Relaxed structures: Sn4GeS4Se

In Sn4GeS4Se, one Sn atom in 12 (site 1 of 4) was replaced by Al, In or Sb. All runs used one cell of 30 atoms, in which the atoms and the lattice relaxed.

Sn4GeS4Se (Cm), relaxed in PBEsol:
{"group": "Cm", "cell": {"a": 6.968, "b": 4.036, "c": 16.751, "beta": 97.68}, "sites": [["Ge", "2a", 0.4943, 0.5, 0.003], ["S", "2a", 0.0036, 0.5, 0.5019], ["S", "2a", 0.1033, 0, 0.2992], ["S", "2a", 0.2023, 0.5, 0.0974], ["S", "2a", 0.4037, 0.5, 0.7044], ["Se", "2a", 0.3056, 0, 0.9148], ["Sn", "2a", 0.0972, 0.5, 0.799], ["Sn", "2a", 0.198, 0, 0.5962], ["Sn", "2a", 0.2971, 0.5, 0.3935], ["Sn", "2a", 0.3948, 0, 0.1907]]}

Al substituting for Sn (site 1 of 4) in Sn4GeS4Se (Cm), 1 in 12, relaxed in PBEsol:
30
Lattice="-5.9475 -3.3665 -0.0375 -6.0058 3.4675 -0.075 1.8562 -1.0717 -16.7427" pbc="T T T"
Ge -6.145 -1.028 -16.795
Ge -2.124 -0.998 -16.757
Ge 1.763 -1.018 -16.683
S -8.099 0.106 -15.364
S -4.083 0.127 -15.327
S -0.161 0.093 -15.303
Sn -4.077 -2.142 -13.572
Sn -6.131 1.235 -13.609
Sn -2.168 1.252 -13.582
S -2.077 -1.107 -11.857
S -6.028 -1.014 -11.895
S -4.141 2.391 -11.882
Sn -8.062 0.149 -10.189
Sn -4.101 0.073 -10.151
Sn -0.074 0.043 -10.121
S -6.033 1.23 -8.464
S -4.024 -2.224 -8.427
S -2.063 1.191 -8.208
Sn -6.038 -1.064 -6.683
Sn -4.048 2.337 -6.723
Sn -2.04 -1.073 -6.645
S -7.958 -0.194 -4.823
S -3.752 0.155 -4.786
S -0.299 0.173 -4.756
Sn -6.015 1.216 -3.353
Al -2.029 1.171 -3.39
Sn -4.002 -2.233 -3.315
Se -6.132 -1.164 -1.695
Se -2 -0.942 -1.657
Se -3.793 2.19 -1.702

In substituting for Sn (site 1 of 4) in Sn4GeS4Se (Cm), 1 in 12, spin-polarized, relaxed in PBEsol:
30
Lattice="-6.0597 -3.5301 0.0147 -6.0324 3.4828 0.0293 2.0731 -1.1969 -16.3849" pbc="T T T"
Ge -1.955 -1.259 -16.314
Ge -5.947 -1.208 -16.3
Ge -3.913 2.259 -16.276
S -8.037 -0.047 -14.781
S -4.005 -0.029 -14.796
S 0.058 -0.034 -14.8
Sn -3.989 -2.398 -13.225
Sn -5.978 1.123 -13.21
Sn -1.923 1.11 -13.23
S -6.029 -1.215 -11.484
S -1.99 -1.184 -11.498
S -3.992 2.305 -11.484
Sn -8.021 -0.067 -9.874
Sn -3.98 -0.033 -9.888
Sn 0.023 -0.013 -9.892
S -4.016 -2.366 -8.163
S -1.998 1.154 -8.19
S -6.019 1.131 -8.148
Sn -1.988 -1.212 -6.564
Sn -3.999 2.309 -6.559
Sn -6.004 -1.202 -6.549
S 0.009 -0.005 -4.873
S -8.053 -0.033 -4.827
S -4.025 -0.022 -4.842
Sn -4.018 -2.388 -3.255
In -1.982 1.144 -3.269
Sn -6.001 1.144 -3.241
Se -6.072 -1.184 -1.404
Se -2.037 -1.162 -1.419
Se -4.009 2.315 -1.399

Sb substituting for Sn (site 1 of 4) in Sn4GeS4Se (Cm), 1 in 12, relaxed in PBEsol:
30
Lattice="-5.9648 -3.4016 -0.0361 -6.0014 3.4649 -0.0722 1.8468 -1.0663 -16.8818" pbc="T T T"
Ge -6.166 -1.008 -16.863
Ge -2.174 -1.023 -16.827
Ge 1.775 -1.025 -16.791
S -8.098 0.108 -15.381
S -4.106 0.092 -15.345
S -0.127 0.073 -15.326
Sn -4.11 -2.178 -13.68
Sn -6.134 1.247 -13.716
Sn -2.151 1.242 -13.675
S -6.061 -1.053 -11.948
S -2.082 -1.091 -11.912
S -4.1 2.367 -11.942
Sn -8.077 0.102 -10.303
Sn -4.091 0.077 -10.267
Sn -0.101 0.059 -10.247
S -4.035 -2.236 -8.488
S -6.046 1.211 -8.524
S -2.065 1.192 -8.432
Sn -6.037 -1.068 -6.853
Sn -4.07 2.35 -6.863
Sn -2.057 -1.104 -6.816
S -7.997 -0.004 -5.061
S -0.084 0.048 -4.966
S -3.959 0.061 -5.025
Sn -4.024 -2.244 -3.382
Sn -6.034 1.205 -3.418
Sb -2.044 1.18 -3.379
Se -5.997 -1.127 -1.517
Se -1.986 -1.11 -1.481
Se -3.959 2.286 -1.53
